Relaxed structures: MgCdGe2As4

In MgCdGe2As4, a fraction x of the As atoms was replaced by Bi. Every composition used one cell of 8 atoms with 4 of these sites, and the atoms and the lattice relaxed.

MgCdGe2As4 (I-4), relaxed in PBEsol (our DFT code):
{"group": "I-4", "cell": {"a": 5.951, "c": 11.185}, "sites": [["As", "8g", 0.2248, 0.252, 0.3763], ["Cd", "2d", 0, 0.5, 0.75], ["Ge", "2b", 0, 0, 0.5], ["Ge", "2c", 0, 0.5, 0.25], ["Mg", "2a", 0, 0, 0]]}

MgCdGe2As4 (I-4), relaxed in LDA (CP2K):
{"group": "I-4", "cell": {"a": 5.896, "c": 11.105}, "sites": [["As", "8g", 0.2241, 0.2519, 0.3762], ["Cd", "2d", 0, 0.5, 0.75], ["Ge", "2b", 0, 0, 0.5], ["Ge", "2c", 0, 0.5, 0.25], ["Mg", "2a", 0, 0, 0]]}

MgCdGe2BiAs3 (P1), relaxed in LDA (CP2K):
8
Lattice="-2.9928 5.6675 -2.9587 3.1084 5.7383 2.9765 3.0182 -5.6772 -3.0022" pbc="T T T"
As 1.554 1.442 -4.374
Ge 0.099 2.878 -3.066
Mg -2.816 5.473 -2.817
As 1.707 -1.415 -1.561
As 1.366 4.337 -1.561
Ge -0.011 5.686 -0.066
Cd 2.938 3.029 0.076
Bi 1.629 7.127 1.466

MgCdGe2Bi2As2 (C2), relaxed in LDA (CP2K):
{"group": "C2", "cell": {"a": 8.628, "b": 11.876, "c": 5.977, "beta": 132.88}, "sites": [["As", "4c", 0.2105, 0.6226, 0.4609], ["Bi", "4c", 0.2454, 0.8748, 0.0008], ["Cd", "2b", 0, 0.2244, 0.5], ["Ge", "2a", 0, 0.5043, 0], ["Ge", "2b", 0, 0.7445, 0.5], ["Mg", "2a", 0, 0.032, 0]]}

MgCdGe2Bi3As (P1), relaxed in LDA (CP2K):
8
Lattice="-3.1892 6.0829 -3.1872 3.217 6.0142 3.0317 3.222 -5.9998 -3.0649" pbc="T T T"
Ge 0.141 3.093 -3.114
Mg 3.051 5.912 -3.023
Bi -1.537 7.568 -1.659
As 1.409 4.533 -1.598
Bi 1.771 -1.424 -1.518
Cd 3.16 3.192 -0.199
Ge 0.099 6.018 -0.165
Bi 1.697 7.545 1.381

MgCdGe2Bi4 (I-4), relaxed in LDA (CP2K):
{"group": "I-4", "cell": {"a": 6.507, "c": 12.455}, "sites": [["Bi", "8g", 0.2328, 0.25, 0.3752], ["Cd", "2d", 0, 0.5, 0.75], ["Ge", "2b", 0, 0, 0.5], ["Ge", "2c", 0, 0.5, 0.25], ["Mg", "2a", 0, 0, 0]]}
